Relaxed structures: ZrO2

In ZrO2, every Zr atom was replaced by Ti or Sn. Each began in the structure of ZrO2, and the atoms and the lattice relaxed within its symmetry.

TiO2 (P42/nmc), held on the lattice of ZrO2, relaxed in PBEsol (VASP):
{"group": "P4_2/nmc", "origin": 2, "cell": {"a": 3.587, "c": 5.176}, "sites": [["O", "4d", 0.25, 0.25, 0.3991], ["Ti", "2b", 0.25, 0.75, 0.75]]}
